Relaxed structures: MgHgS2

One point defect at a time was put into MgHgS2: Mg vacancy; S vacancy (next to 1 Hg and 3 Mg); S vacancy (next to 3 Hg and 1 Mg). The perfect cell has 28 atoms. Its lattice was held, and the atoms relaxed.

A neutral Mg vacancy in MgHgS2 (R3m), 28-atom cell, spin-polarized, relaxed in PBE (VASP):
{"group": "R3", "cell": {"a": 10.968, "c": 20.103}, "sites": [["Hg", "3a", 0, 0, 0.5709], ["Hg", "9b", 0.046, 0.8081, 0.2293], ["Hg", "9b", 0.1468, 0.4387, 0.5726], ["Mg", "9b", 0.0448, 0.8064, 0.7416], ["Mg", "9b", 0.1425, 0.4282, 0.0747], ["S", "3a", 0, 0, 0.4428], ["S", "3a", 0, 0, 0.9583], ["S", "9b", 0.0483, 0.809, 0.617], ["S", "9b", 0.0496, 0.8047, 0.1063], ["S", "9b", 0.1419, 0.4306, 0.4432], ["S", "9b", 0.1442, 0.4322, 0.9502]]}

A neutral S vacancy (next to 1 Hg and 3 Mg) in MgHgS2 (R3m), 28-atom cell, relaxed in PBE (VASP):
{"group": "R3", "cell": {"a": 10.968, "c": 20.103}, "sites": [["Hg", "3a", 0, 0, 0.2153], ["Hg", "9b", 0.0425, 0.7903, 0.9596], ["Hg", "9b", 0.1449, 0.4208, 0.2929], ["Mg", "3a", 0, 0, 0.7917], ["Mg", "9b", 0.044, 0.8115, 0.4508], ["Mg", "9b", 0.1201, 0.3976, 0.7876], ["S", "3a", 0, 0, 0.6681], ["S", "9b", 0.0396, 0.8039, 0.8262], ["S", "9b", 0.0445, 0.8329, 0.3277], ["S", "9b", 0.1437, 0.4322, 0.1601], ["S", "9b", 0.1453, 0.4341, 0.6682]]}

A neutral S vacancy (next to 3 Hg and 1 Mg) in MgHgS2 (R3m), 28-atom cell, relaxed in PBE (VASP):
{"group": "R3", "cell": {"a": 10.968, "c": 20.103}, "sites": [["Hg", "3a", 0, 0, 0.5678], ["Hg", "9b", 0.0671, 0.8174, 0.2437], ["Hg", "9b", 0.1748, 0.0338, 0.9046], ["Mg", "3a", 0, 0, 0.0993], ["Mg", "9b", 0.0508, 0.8121, 0.736], ["Mg", "9b", 0.1387, 0.4262, 0.0715], ["S", "3a", 0, 0, 0.4377], ["S", "9b", 0.0486, 0.8087, 0.1093], ["S", "9b", 0.0668, 0.8143, 0.6126], ["S", "9b", 0.1407, 0.4102, 0.9476], ["S", "9b", 0.1478, 0.4316, 0.4396]]}
